Computed properties of HfSiSn2O8 (Immm)

This crystal was built from HfSnO4 (Cmmm; itself made from SnO2 by substitution) by replacing 50% of the Hf by Si in an ordered pattern.

How was it computed?
The geometry is from PBE (VASP, 520 eV cutoff) under symmetry constraints. Single-point runs followed with the hybrid PBE0@PBE (GPAW). Values from the machine-learned potential SevenNet-0 follow a separate relaxation.

Computing times, on virtual CPUs of a shared server
Method | k-points | One run
PBE (VASP) | 6×6×6 | not given
r2SCAN (VASP) | 6×6×6 | not given
PBE0@PBE (GPAW) | 3×3×3 | 2.2 min on 4 CPUs
SevenNet-0 | n/a | under 1 s on 1 CPU
One run is the wall time to compute the 12-atom cell from scratch, at fixed geometry with those k-points, plus any analysis of its bands, orbitals and charges, which differs between methods.

Where are the atoms?
The crystal is orthorhombic (Immm). Its primitive cell in extended XYZ format, in Å:
12
Lattice="-3.1032 -3.3083 -3.3619 -3.1032 3.3083 3.3619 3.1032 3.3083 -3.3619" pbc="T T T"
O -1.552 3.308 -1.981
O 1.552 3.308 -2.018
O -4.655 0 -1.381
O -1.552 0 -1.344
O -0.194 2.116 0
O -2.909 2.116 0
O -0.194 4.501 0
O 0.194 1.192 -3.362
Sn -0.015 0 0
Sn -3.088 0 0
Si -1.552 3.308 0
Hf -1.552 0 -3.362

What does the calculation predict?
Band gap (eV): PBE gives 1.88, PBE0@PBE gives 4.38
Formation energy (eV/atom): PBE gives −2.258, SevenNet-0 gives −2.305
Volume per atom (Å³): PBE gives 11.50, SevenNet-0 gives 11.46
Bulk modulus (GPa): SevenNet-0 gives 194
Harmonic-mean electron mass (m_e): PBE gives 0.286
Harmonic-mean hole mass (m_e): PBE gives 1.70

In PBE the gap is direct in this ordered cell; the valence edge is mainly O p; the conduction edge is mainly Sn s and O s.

What is known of its stability?
At 0 K, SevenNet-0 finds no imaginary vibration at the zone centre. Its PBE energy of mixing from HfSnO4 and SiSnO4 in the Cmmm structure is +35 meV/atom.